Relaxed structures: BaCaLa2Ir

In BaCaLa2Ir, every Ir atom was replaced by Cu, Rh or Au. Each began in the structure of BaCaLa2Ir, and the atoms and the lattice relaxed within its symmetry.

BaCaLa2Ir (P4/mmm), relaxed in PBEsol (our DFT code):
{"group": "P4/mmm", "cell": {"a": 5.603, "c": 5.874}, "sites": [["Ba", "1a", 0, 0, 0], ["Ca", "1c", 0.5, 0.5, 0], ["Ir", "1d", 0.5, 0.5, 0.5], ["La", "2e", 0, 0.5, 0.5]]}

BaCaLa2Ir (P4/mmm), relaxed in mBEEF (VASP):
{"group": "P4/mmm", "cell": {"a": 5.616, "c": 6.081}, "sites": [["Ba", "1a", 0, 0, 0], ["Ca", "1c", 0.5, 0.5, 0], ["Ir", "1d", 0.5, 0.5, 0.5], ["La", "2e", 0, 0.5, 0.5]]}

BaCaLa2Ir (P4/mmm), relaxed in optB88-vdW (SIESTA):
{"group": "P4/mmm", "cell": {"a": 5.658, "c": 5.812}, "sites": [["Ba", "1a", 0, 0, 0], ["Ca", "1c", 0.5, 0.5, 0], ["Ir", "1d", 0.5, 0.5, 0.5], ["La", "2e", 0, 0.5, 0.5]]}

BaCaLa2Cu (P4/mmm), relaxed in PBEsol (our DFT code):
{"group": "P4/mmm", "cell": {"a": 5.69, "c": 5.748}, "sites": [["Ba", "1a", 0, 0, 0], ["Ca", "1c", 0.5, 0.5, 0], ["Cu", "1d", 0.5, 0.5, 0.5], ["La", "2e", 0, 0.5, 0.5]]}

BaCaLa2Cu (P4/mmm), relaxed in mBEEF (VASP):
{"group": "P4/mmm", "cell": {"a": 5.81, "c": 5.916}, "sites": [["Ba", "1a", 0, 0, 0], ["Ca", "1c", 0.5, 0.5, 0], ["Cu", "1d", 0.5, 0.5, 0.5], ["La", "2e", 0, 0.5, 0.5]]}

BaCaLa2Cu (P4/mmm), relaxed in optB88-vdW (SIESTA):
{"group": "P4/mmm", "cell": {"a": 5.73, "c": 5.725}, "sites": [["Ba", "1a", 0, 0, 0], ["Ca", "1c", 0.5, 0.5, 0], ["Cu", "1d", 0.5, 0.5, 0.5], ["La", "2e", 0, 0.5, 0.5]]}

BaCaLa2Rh (P4/mmm), relaxed in mBEEF (VASP):
{"group": "P4/mmm", "cell": {"a": 5.607, "c": 6.142}, "sites": [["Ba", "1a", 0, 0, 0], ["Ca", "1c", 0.5, 0.5, 0], ["La", "2e", 0, 0.5, 0.5], ["Rh", "1d", 0.5, 0.5, 0.5]]}

BaCaLa2Rh (P4/mmm), relaxed in optB88-vdW (SIESTA):
{"group": "P4/mmm", "cell": {"a": 5.648, "c": 5.831}, "sites": [["Ba", "1a", 0, 0, 0], ["Ca", "1c", 0.5, 0.5, 0], ["La", "2e", 0, 0.5, 0.5], ["Rh", "1d", 0.5, 0.5, 0.5]]}

BaCaLa2Au (P4/mmm), relaxed in PBEsol (our DFT code):
{"group": "P4/mmm", "cell": {"a": 5.863, "c": 5.846}, "sites": [["Au", "1d", 0.5, 0.5, 0.5], ["Ba", "1a", 0, 0, 0], ["Ca", "1c", 0.5, 0.5, 0], ["La", "2e", 0, 0.5, 0.5]]}

BaCaLa2Au (P4/mmm), relaxed in mBEEF (VASP):
{"group": "P4/mmm", "cell": {"a": 5.924, "c": 6.024}, "sites": [["Au", "1d", 0.5, 0.5, 0.5], ["Ba", "1a", 0, 0, 0], ["Ca", "1c", 0.5, 0.5, 0], ["La", "2e", 0, 0.5, 0.5]]}

BaCaLa2Au (P4/mmm), relaxed in optB88-vdW (SIESTA):
{"group": "P4/mmm", "cell": {"a": 5.905, "c": 5.785}, "sites": [["Au", "1d", 0.5, 0.5, 0.5], ["Ba", "1a", 0, 0, 0], ["Ca", "1c", 0.5, 0.5, 0], ["La", "2e", 0, 0.5, 0.5]]}
